Relaxed structures: Hf5ZrN6

In Hf5ZrN6, one N atom in 12 (site 2 of 4) was replaced by O, Cl or As. All runs used one cell of 24 atoms, in which the atoms and the lattice relaxed.

O substituting for N (site 2 of 4) in Hf5ZrN6 (P2/m), 1 in 12, relaxed in PBEsol (VASP):
{"group": "C2/m", "cell": {"a": 11.04, "b": 6.367, "c": 9.542, "beta": 125.27}, "sites": [["Hf", "4i", 0.0835, 0, 0.8325], ["Hf", "4i", 0.0866, 0.5, 0.8292], ["Hf", "4i", 0.2493, 0, 0.4994], ["Hf", "8j", 0.1701, 0.243, 0.1684], ["N", "2a", 0, 0, 0], ["N", "4e", 0.25, 0.25, 0], ["N", "4i", 0.1705, 0.5, 0.6689], ["N", "4i", 0.1739, 0, 0.6733], ["N", "8j", 0.0844, 0.2518, 0.3293], ["O", "2b", 0, 0.5, 0], ["Zr", "4h", 0, 0.249, 0.5]]}

Cl substituting for N (site 2 of 4) in Hf5ZrN6 (P2/m), 1 in 12, relaxed in PBEsol (VASP):
{"group": "C2/m", "cell": {"a": 11.173, "b": 6.453, "c": 9.663, "beta": 125.32}, "sites": [["Cl", "2b", 0, 0.5, 0], ["Hf", "4i", 0.0848, 0, 0.8349], ["Hf", "4i", 0.0908, 0.5, 0.8177], ["Hf", "4i", 0.2492, 0.5, 0.4967], ["Hf", "8j", 0.1808, 0.2274, 0.1794], ["N", "2a", 0, 0, 0], ["N", "4e", 0.25, 0.25, 0], ["N", "4i", 0.1627, 0.5, 0.652], ["N", "4i", 0.1729, 0, 0.673], ["N", "8j", 0.0845, 0.2497, 0.3298], ["Zr", "4h", 0, 0.2474, 0.5]]}

As substituting for N (site 2 of 4) in Hf5ZrN6 (P2/m), 1 in 12, relaxed in PBEsol (VASP):
{"group": "C2/m", "cell": {"a": 11.239, "b": 6.488, "c": 9.715, "beta": 125.32}, "sites": [["As", "2b", 0, 0.5, 0], ["Hf", "4i", 0.0849, 0, 0.8362], ["Hf", "4i", 0.0869, 0.5, 0.8161], ["Hf", "4i", 0.2484, 0.5, 0.4964], ["Hf", "8j", 0.1809, 0.2312, 0.1803], ["N", "2a", 0, 0, 0], ["N", "4e", 0.25, 0.25, 0], ["N", "4i", 0.1642, 0.5, 0.6531], ["N", "4i", 0.1689, 0, 0.6694], ["N", "8j", 0.0859, 0.2457, 0.3331], ["Zr", "4h", 0, 0.2509, 0.5]]}
